Crystal record: TaFeAs (Pnma)

The starting structure is Materials Project mp-1095668.

VASP relaxed the atoms and the lattice in PBE, with PBE PAW potentials (Fe_pv, As, Ta_pv), a 520 eV cutoff, Gaussian smearing of 0.1 eV and 4×7×4 k-points along the computed cell's own vectors. The spins are collinear and spin–orbit coupling is left out, so no moment has an orbital part. An atom's moment is the part within a sphere round it, so the atoms' moments needn't add up to the cell's.

Computing times, on virtual CPUs of a shared Intel Xeon server
Method | k-points | Work | Runs | Total CPU time
PBE (VASP) | 4×7×4 | 1 cell of 12 atoms, relaxed | 7 | 3.6 h
A total includes any relaxation, mostly from another method's geometry, and further runs for band edges, spin states, other properties or references, whose cells and meshes can differ.

The PBE formation energy is against the pure elements, each relaxed by the same method, and has no fitted corrections. In a test on known compounds, such values lay typically 0.05 eV per atom from measured enthalpies, and over 0.18 in one case of ten. It doesn't show whether the crystal is stable against other compounds.

The crystal is orthorhombic, Pnma (No. 62), with a = 6.292 Å, b = 3.754 Å, c = 7.110 Å. These and the sites are of the conventional cell, and the computed one has 12 atoms.

Element | Site | Position | Spin moment in PBE (μB)
Fe | 4c | 0.1422, 1/4, 0.9366 | 0.00
As | 4c | 0.2265, 3/4, 0.1199 | 0.00
Ta | 4c | 0.0207, 1/4, 0.3212 | 0.00

Net spin moment of the 12-atom cell: PBE gives 0.00 μB
Formation energy: PBE gives −0.389 eV/atom
Volume: PBE gives 14.00 Å³ per atom

In PBE the state given has no atom with a moment of 0.1 μB or more, and no gap or one of under 0.1 eV. Its spins started with sizes of 3 μB on Fe. The crystal was first relaxed from a start with parallel spins, and two other patterns of signs were then tried at that geometry. Both ended with much the same moments as the first. An order that wasn't tried may lie lower. The relaxation kept the symmetry of the atoms and their starting spins. Any distortions of under 0.02 Å were then averaged out.